Relaxed structures: AuBiOSe

In AuBiOSe, one Se atom in 8 (site 1 of 2) was replaced by As or Te. All runs used one cell of 32 atoms, in which the atoms and the lattice relaxed.

As substituting for Se (site 1 of 2) in AuBiOSe (P21), 1 in 8, relaxed in PBEsol:
32
Lattice="5.5864 -5.6446 0.3001 5.6538 5.7137 0.3665 -6.3752 0.0195 10.0408" pbc="T T T"
O 4.172 -1.521 0.247
O 4.22 1.352 0.293
O 4.237 4.148 0.279
O 7.055 -1.502 0.422
O 7.078 1.346 0.431
O 7.064 4.188 0.466
Bi 2.73 -0.121 1.367
Bi 5.507 -2.982 1.518
Bi 5.475 2.716 1.626
Bi 8.42 -0.095 1.727
As -0.335 0.097 3.026
Se 3.137 -3.316 3.319
Se 5.224 0.098 3.263
Se 3.107 2.414 3.544
Au 1.325 -1.71 3.631
Au 6.904 -1.637 3.804
Au 4.68 -2.962 5.236
Au 0.203 0.081 5.402
Au 4.586 3.129 5.403
Au 5.828 0.217 5.65
Au -2.18 1.088 6.903
Au 3.526 1.227 7.181
Se 1.726 5.168 7.177
Se 1.793 -0.43 7.274
Se -0.475 2.851 7.387
Se -0.478 -2.71 7.456
Bi -0.556 -0.067 9.161
Bi 2.151 -2.866 9.301
Bi 5.057 -0.066 9.434
Bi 2.159 2.782 9.379
O -4.912 1.296 10.041
O 3.478 1.372 10.624

Te substituting for Se (site 1 of 2) in AuBiOSe (P21), 1 in 8, relaxed in PBEsol:
32
Lattice="5.6656 -5.7798 0.4819 5.608 5.7214 0.3912 -6.2013 -0.0504 9.9253" pbc="T T T"
O 4.193 -1.574 0.359
O 4.139 4.146 0.359
Bi 2.727 -0.122 1.383
Bi 5.444 -3.014 1.681
Bi 5.388 2.716 1.653
Bi 8.289 -0.134 1.798
Te -0.419 -0.011 3.043
Se 5.441 -0.044 3.308
Au 1.444 -1.799 3.515
Se 3.155 2.246 3.599
Se 3.259 -3.341 3.66
Au 7.096 -1.864 3.95
Au 4.673 2.89 5.448
Au 0.36 -0.133 5.53
Au 4.673 -2.682 5.561
Au 6.015 0.029 5.719
Au -1.981 1.068 6.81
Se 1.847 5.178 7.104
Se 2.013 -0.687 7.274
Au 3.718 0.991 7.292
Se -0.288 2.815 7.433
Se -0.254 -2.924 7.45
Bi -0.372 -0.228 9.077
Bi 2.372 -3.09 9.41
Bi 2.346 2.66 9.357
Bi 5.286 -0.269 9.553
O -4.762 1.242 9.982
O -2.003 1.266 10.212
O 0.85 -1.596 10.44
O 0.864 1.233 10.365
O 0.844 4.145 10.413
O 3.61 1.28 10.664
